Relaxed structures: KCrOsO6

In KCrOsO6, every Cr atom was replaced by Mo or W. Each began in the structure of KCrOsO6, and the atoms and the lattice relaxed within its symmetry.

KCrOsO6 (P312), spin-polarized, relaxed in r2SCAN (VASP) (doubtful: two programs disagree under PBEsol):
{"group": "P312", "cell": {"a": 5.119, "c": 5.841}, "sites": [["Cr", "1d", "1/3", "2/3", 0.5], ["K", "1a", 0, 0, 0], ["O", "6l", 0.3935, 0.0072, 0.6802], ["Os", "1f", "2/3", "1/3", 0.5]]}

KCrOsO6 (P312), spin-polarized, relaxed in PBEsol (VASP) (doubtful):
{"group": "P312", "cell": {"a": 5.115, "c": 5.793}, "sites": [["Cr", "1d", "1/3", "2/3", 0.5], ["K", "1a", 0, 0, 0], ["O", "6l", 0.0046, 0.3966, 0.6784], ["Os", "1f", "2/3", "1/3", 0.5]]}

KCrOsO6 (P312), spin-polarized, relaxed in SCAN (VASP):
{"group": "P312", "cell": {"a": 5.111, "c": 5.802}, "sites": [["Cr", "1d", "1/3", "2/3", 0.5], ["K", "1a", 0, 0, 0], ["O", "6l", 0.3934, 0.0094, 0.681], ["Os", "1f", "2/3", "1/3", 0.5]]}

KMoOsO6 (P312), spin-polarized, relaxed in PBEsol (VASP) (doubtful):
{"group": "P312", "cell": {"a": 5.292, "c": 5.735}, "sites": [["K", "1a", 0, 0, 0], ["Mo", "1d", "1/3", "2/3", 0.5], ["O", "6l", 0.0008, 0.3944, 0.6828], ["Os", "1f", "2/3", "1/3", 0.5]]}

KMoOsO6 (P312), spin-polarized, relaxed in SCAN (VASP):
{"group": "P312", "cell": {"a": 5.229, "c": 5.796}, "sites": [["K", "1a", 0, 0, 0], ["Mo", "1d", "1/3", "2/3", 0.5], ["O", "6l", 0.0042, 0.3892, 0.6842], ["Os", "1f", "2/3", "1/3", 0.5]]}

KWOsO6 (P312), spin-polarized, relaxed in PBEsol (VASP) (doubtful: two programs disagree under PBEsol):
{"group": "P312", "cell": {"a": 5.236, "c": 5.872}, "sites": [["K", "1a", 0, 0, 0], ["O", "6l", 0.0045, 0.3867, 0.6829], ["Os", "1f", "2/3", "1/3", 0.5], ["W", "1d", "1/3", "2/3", 0.5]]}

KWOsO6 (P312), spin-polarized, relaxed in SCAN (VASP):
{"group": "P312", "cell": {"a": 5.227, "c": 5.826}, "sites": [["K", "1a", 0, 0, 0], ["O", "6l", 0.005, 0.3876, 0.6841], ["Os", "1f", "2/3", "1/3", 0.5], ["W", "1d", "1/3", "2/3", 0.5]]}

KMoOsO6 (P312), held on the lattice of KCrOsO6, spin-polarized, relaxed in r2SCAN (VASP) (doubtful: two programs disagree under PBEsol):
{"group": "P312", "cell": {"a": 5.119, "c": 5.844}, "sites": [["K", "1a", 0, 0, 0], ["Mo", "1d", "1/3", "2/3", 0.5], ["O", "6l", 0.005, 0.3822, 0.6856], ["Os", "1f", "2/3", "1/3", 0.5]]}

KMoOsO6 (P312), held on the lattice of KCrOsO6, spin-polarized, relaxed in PBEsol (VASP) (doubtful: two programs disagree under PBEsol):
{"group": "P312", "cell": {"a": 5.115, "c": 5.793}, "sites": [["K", "1a", 0, 0, 0], ["Mo", "1d", "1/3", "2/3", 0.5], ["O", "6l", 0.0035, 0.3829, 0.6868], ["Os", "1f", "2/3", "1/3", 0.5]]}

KMoOsO6 (P312), held on the lattice of KCrOsO6, spin-polarized, relaxed in SCAN (VASP):
{"group": "P312", "cell": {"a": 5.111, "c": 5.803}, "sites": [["K", "1a", 0, 0, 0], ["Mo", "1d", "1/3", "2/3", 0.5], ["O", "6l", 0.0044, 0.3826, 0.6864], ["Os", "1f", "2/3", "1/3", 0.5]]}
